Computed properties of Cs2O6IBr (Cm)

The starting structure is that of CsO3Br (R3m), with half of the Br replaced by I in one ordered arrangement.

VASP relaxed the cell in PBEsol, with PBE PAW potentials (O, Br, I, Cs_sv), a 520 eV cutoff, Gaussian smearing of 0.02 eV. That geometry also served for G0W0@PBE (VASP). A copy was also relaxed with the machine-learned potential SevenNet-0.

Computing times, on virtual CPUs of a shared server
Method | k-points | One run
PBEsol (VASP) | 5×5×3 | not given
r2SCAN+D4 (VASP) | 5×5×3 | not given
PBE0@PBE (GPAW) | 3×3×2 | 95 s on 4 CPUs
G0W0@PBE (VASP) | 3×3×1 | not given
SevenNet-0 | n/a | under 1 s on 1 CPU
One run is the wall time to compute the 10-atom cell from scratch, at fixed geometry with those k-points, plus any analysis of its bands, orbitals and charges, which differs between methods.

The G0W0@PBE k-mesh misses a band edge, which was reached by a step of 0.73 eV along the PBEsol bands. Spin-orbit coupling is left out of the properties listed below, though the crystal holds I. The formation energy's elemental references include the Br2 molecule and the I2 molecule.

Band gap (eV): PBEsol gives 3.08, G0W0@PBE gives 5.20
Formation energy (eV/atom): PBEsol gives −0.955, SevenNet-0 gives −0.886
Volume per atom (Å³): PBEsol gives 19.60, SevenNet-0 gives 21.76
Mean static permittivity: PBEsol gives 6.7
Bulk modulus (GPa): PBEsol gives 21, SevenNet-0 gives 15
Harmonic-mean electron mass (m_e): PBEsol gives 0.672

In PBEsol the gap is direct; the valence edge is mainly O p; the conduction edge is mainly I p and O p.

At 0 K, PBEsol finds no imaginary vibration at the zone centre.

The crystal is monoclinic (Cm). Its primitive cell in POSCAR format:
Cs2O6IBr
1.0
0.0628 -4.595 0.0022
4.5954 0.002 0.0022
-0.133 0.1312 9.2797
O Br I Cs
6 1 1 2
Direct
0.5238 0.0898 0.7358
0.5249 0.5249 0.9508
0.0898 0.5238 0.7358
0.523 0.1118 0.2413
0.5217 0.5217 0.4456
0.1118 0.523 0.2413
0.471 0.471 0.2663
0.4857 0.4857 0.7563
0.0049 0.0049 0.002
0.0015 0.0015 0.4958